Relaxed structures: Nb3In

In Nb3In, a fraction x of the In atoms was replaced by Ga. Every composition used one cell of 8 atoms with 2 of these sites, and the atoms and the lattice relaxed.

Nb3In (Pm-3n), relaxed in r2SCAN (VASP):
{"group": "Pm-3n", "cell": {"a": 5.307}, "sites": [["In", "2a", 0, 0, 0], ["Nb", "6c", 0, 0.5, 0.25]]}

Nb3In (Pm-3n), relaxed in WC (GPAW):
{"group": "Pm-3n", "cell": {"a": 5.266}, "sites": [["In", "2a", 0, 0, 0], ["Nb", "6c", 0, 0.5, 0.25]]}

Nb3In (Pm-3n), relaxed in MS-B86bl (VASP):
{"group": "Pm-3n", "cell": {"a": 5.295}, "sites": [["In", "2a", 0, 0, 0], ["Nb", "6c", 0, 0.5, 0.25]]}

Nb6InGa (Pm-3), relaxed in r2SCAN (VASP):
{"group": "Pm-3", "cell": {"a": 5.233}, "sites": [["Ga", "1a", 0, 0, 0], ["In", "1b", 0.5, 0.5, 0.5], ["Nb", "6f", 0, 0.5, 0.2421]]}

Nb6InGa (Pm-3), relaxed in WC (GPAW):
{"group": "Pm-3", "cell": {"a": 5.199}, "sites": [["Ga", "1a", 0, 0, 0], ["In", "1b", 0.5, 0.5, 0.5], ["Nb", "6f", 0, 0.5, 0.2433]]}

Nb6InGa (Pm-3), relaxed in MS-B86bl (VASP):
{"group": "Pm-3", "cell": {"a": 5.22}, "sites": [["Ga", "1a", 0, 0, 0], ["In", "1b", 0.5, 0.5, 0.5], ["Nb", "6f", 0, 0.5, 0.2429]]}

Nb3Ga (Pm-3n), relaxed in WC (GPAW):
{"group": "Pm-3n", "cell": {"a": 5.13}, "sites": [["Ga", "2a", 0, 0, 0], ["Nb", "6c", 0, 0.5, 0.25]]}

Nb3Ga (Pm-3n), relaxed in MS-B86bl (VASP):
{"group": "Pm-3n", "cell": {"a": 5.15}, "sites": [["Ga", "2a", 0, 0, 0], ["Nb", "6c", 0, 0.5, 0.25]]}
